Relaxed structures: Cd2SeTe

In Cd2SeTe, one Se atom in 7 was replaced by P, S or Sb. All runs used one cell of 28 atoms, in which the atoms and the lattice relaxed.

P substituting for Se in Cd2SeTe (R3m), 1 in 7, relaxed in PBE (VASP):
{"group": "R3", "cell": {"a": 11.908, "c": 22.266}, "sites": [["Cd", "3a", 0, 0, 0.2911], ["Cd", "3a", 0, 0, 0.7731], ["Cd", "9b", 0.0471, 0.8101, 0.4461], ["Cd", "9b", 0.0478, 0.8094, 0.9584], ["Cd", "9b", 0.1435, 0.4266, 0.7793], ["Cd", "9b", 0.1558, 0.4447, 0.2933], ["P", "3a", 0, 0, 0.6604], ["Se", "9b", 0.0493, 0.8103, 0.3262], ["Se", "9b", 0.1415, 0.427, 0.6595], ["Te", "3a", 0, 0, 0.1618], ["Te", "9b", 0.0457, 0.8106, 0.8291], ["Te", "9b", 0.1417, 0.4273, 0.1626]]}

S substituting for Se in Cd2SeTe (R3m), 1 in 7, relaxed in PBE (VASP):
{"group": "R3", "cell": {"a": 11.961, "c": 22.135}, "sites": [["Cd", "3a", 0, 0, 0.2234], ["Cd", "3a", 0, 0, 0.7094], ["Cd", "9b", 0.0459, 0.2301, 0.3751], ["Cd", "9b", 0.0476, 0.2387, 0.8855], ["Cd", "9b", 0.1423, 0.7137, 0.2196], ["Cd", "9b", 0.1443, 0.7155, 0.7095], ["S", "3a", 0, 0, 0.3399], ["Se", "9b", 0.0494, 0.2405, 0.0065], ["Se", "9b", 0.1423, 0.7156, 0.3405], ["Te", "3a", 0, 0, 0.8383], ["Te", "9b", 0.0471, 0.2369, 0.5042], ["Te", "9b", 0.1443, 0.7137, 0.8388]]}

Sb substituting for Se in Cd2SeTe (R3m), 1 in 7, relaxed in PBE (VASP):
{"group": "R3", "cell": {"a": 12.042, "c": 22.289}, "sites": [["Cd", "3a", 0, 0, 0.2144], ["Cd", "3a", 0, 0, 0.7099], ["Cd", "9b", 0.049, 0.238, 0.8877], ["Cd", "9b", 0.049, 0.2425, 0.3753], ["Cd", "9b", 0.1399, 0.7113, 0.7087], ["Cd", "9b", 0.1446, 0.7134, 0.2197], ["Sb", "3a", 0, 0, 0.3398], ["Se", "9b", 0.0436, 0.2339, 0.0077], ["Se", "9b", 0.1441, 0.7116, 0.34], ["Te", "3a", 0, 0, 0.8388], ["Te", "9b", 0.0477, 0.2408, 0.5058], ["Te", "9b", 0.1395, 0.7137, 0.8374]]}
